Relaxed structures: SnHg3S4

In SnHg3S4, one Sn atom in 4 was replaced by Cu or In. All runs used one cell of 32 atoms, in which the atoms and the lattice relaxed.

SnHg3S4 (I-42m), relaxed in r2SCAN+SOC (our DFT code):
{"group": "I-42m", "cell": {"a": 6.051, "c": 12.034}, "sites": [["Hg", "2a", 0, 0, 0], ["Hg", "4d", 0, 0.5, 0.25], ["S", "8i", 0.2355, 0.2355, 0.8683], ["Sn", "2b", 0, 0, 0.5]]}

SnHg3S4 (I-42m), relaxed in LDA (CP2K):
{"group": "I-42m", "cell": {"a": 5.96, "c": 11.896}, "sites": [["Hg", "2a", 0, 0, 0], ["Hg", "4d", 0, 0.5, 0.25], ["S", "8i", 0.2365, 0.2365, 0.8688], ["Sn", "2b", 0, 0, 0.5]]}

Cu substituting for Sn in SnHg3S4 (I-42m), 1 in 4, relaxed in r2SCAN (our DFT code):
{"group": "I-4m2", "cell": {"a": 8.418, "c": 23.895}, "sites": [["Cu", "2a", 0, 0, 0], ["Hg", "4e", 0, 0, 0.2513], ["Hg", "4f", 0, 0.5, 0.5098], ["Hg", "16j", 0.2351, 0.2491, 0.8802], ["S", "8i", 0, 0.2278, 0.9464], ["S", "8i", 0, 0.2367, 0.1828], ["S", "8i", 0, 0.2388, 0.6805], ["S", "8i", 0, 0.2508, 0.4404], ["Sn", "2b", 0, 0, 0.5], ["Sn", "2c", 0, 0.5, 0.25], ["Sn", "2d", 0, 0.5, 0.75]]}

Cu substituting for Sn in SnHg3S4 (I-42m), 1 in 4, relaxed in PBEsol (our DFT code):
{"group": "I-4m2", "cell": {"a": 8.341, "c": 23.665}, "sites": [["Cu", "2a", 0, 0, 0], ["Hg", "4e", 0, 0, 0.2514], ["Hg", "4f", 0, 0.5, 0.509], ["Hg", "16j", 0.2357, 0.2492, 0.8801], ["S", "8i", 0, 0.2274, 0.9464], ["S", "8i", 0, 0.2367, 0.1829], ["S", "8i", 0, 0.239, 0.6806], ["S", "8i", 0, 0.2541, 0.4395], ["Sn", "2b", 0, 0, 0.5], ["Sn", "2c", 0, 0.5, 0.25], ["Sn", "2d", 0, 0.5, 0.75]]}

Cu substituting for Sn in SnHg3S4 (I-42m), 1 in 4, relaxed in r2SCAN+SOC (our DFT code):
{"group": "I-4m2", "cell": {"a": 8.394, "c": 23.82}, "sites": [["Cu", "2a", 0, 0, 0], ["Hg", "4e", 0, 0, 0.2514], ["Hg", "4f", 0, 0.5, 0.5098], ["Hg", "16j", 0.2354, 0.2491, 0.8801], ["S", "8i", 0, 0.2284, 0.9462], ["S", "8i", 0, 0.2357, 0.1827], ["S", "8i", 0, 0.238, 0.6803], ["S", "8i", 0, 0.2523, 0.4401], ["Sn", "2b", 0, 0, 0.5], ["Sn", "2c", 0, 0.5, 0.25], ["Sn", "2d", 0, 0.5, 0.75]]}

Cu substituting for Sn in SnHg3S4 (I-42m), 1 in 4, relaxed in LDA (CP2K):
{"group": "I-4m2", "cell": {"a": 8.274, "c": 23.484}, "sites": [["Cu", "2a", 0, 0, 0], ["Hg", "4e", 0, 0, 0.2514], ["Hg", "4f", 0, 0.5, 0.5093], ["Hg", "16j", 0.2363, 0.2492, 0.8802], ["S", "8i", 0, 0.2266, 0.9464], ["S", "8i", 0, 0.2371, 0.1829], ["S", "8i", 0, 0.2393, 0.6807], ["S", "8i", 0, 0.2546, 0.4397], ["Sn", "2b", 0, 0, 0.5], ["Sn", "2c", 0, 0.5, 0.25], ["Sn", "2d", 0, 0.5, 0.75]]}

In substituting for Sn in SnHg3S4 (I-42m), 1 in 4, relaxed in r2SCAN (our DFT code):
{"group": "I-4m2", "cell": {"a": 8.543, "c": 24.168}, "sites": [["Hg", "4e", 0, 0, 0.2553], ["Hg", "4f", 0, 0.5, 0], ["Hg", "16j", 0.244, 0.2482, 0.1242], ["In", "2a", 0, 0, 0], ["S", "8i", 0, 0.2317, 0.1861], ["S", "8i", 0, 0.2414, 0.6812], ["S", "8i", 0, 0.2452, 0.9401], ["S", "8i", 0, 0.2644, 0.4341], ["Sn", "2b", 0, 0, 0.5], ["Sn", "2c", 0, 0.5, 0.25], ["Sn", "2d", 0, 0.5, 0.75]]}

In substituting for Sn in SnHg3S4 (I-42m), 1 in 4, relaxed in PBEsol (our DFT code):
{"group": "I-4m2", "cell": {"a": 8.463, "c": 23.967}, "sites": [["Hg", "4e", 0, 0, 0.2542], ["Hg", "4f", 0, 0.5, 0.0001], ["Hg", "16j", 0.2452, 0.248, 0.1242], ["In", "2a", 0, 0, 0], ["S", "8i", 0, 0.2326, 0.1857], ["S", "8i", 0, 0.2405, 0.6816], ["S", "8i", 0, 0.2477, 0.9396], ["S", "8i", 0, 0.2641, 0.4341], ["Sn", "2b", 0, 0, 0.5], ["Sn", "2c", 0, 0.5, 0.25], ["Sn", "2d", 0, 0.5, 0.75]]}

In substituting for Sn in SnHg3S4 (I-42m), 1 in 4, relaxed in r2SCAN+SOC (our DFT code):
{"group": "I-4m2", "cell": {"a": 8.518, "c": 24.095}, "sites": [["Hg", "4e", 0, 0, 0.255], ["Hg", "4f", 0, 0.5, 0], ["Hg", "16j", 0.2443, 0.2482, 0.1242], ["In", "2a", 0, 0, 0], ["S", "8i", 0, 0.2309, 0.1857], ["S", "8i", 0, 0.2403, 0.681], ["S", "8i", 0, 0.2463, 0.9399], ["S", "8i", 0, 0.2652, 0.4339], ["Sn", "2b", 0, 0, 0.5], ["Sn", "2c", 0, 0.5, 0.25], ["Sn", "2d", 0, 0.5, 0.75]]}

In substituting for Sn in SnHg3S4 (I-42m), 1 in 4, relaxed in LDA (CP2K):
{"group": "I-4m2", "cell": {"a": 8.393, "c": 23.795}, "sites": [["Hg", "4e", 0, 0, 0.254], ["Hg", "4f", 0, 0.5, 0.0001], ["Hg", "16j", 0.2455, 0.2476, 0.1241], ["In", "2a", 0, 0, 0], ["S", "8i", 0, 0.2331, 0.1857], ["S", "8i", 0, 0.2407, 0.6818], ["S", "8i", 0, 0.2482, 0.9394], ["S", "8i", 0, 0.2639, 0.4341], ["Sn", "2b", 0, 0, 0.5], ["Sn", "2c", 0, 0.5, 0.25], ["Sn", "2d", 0, 0.5, 0.75]]}
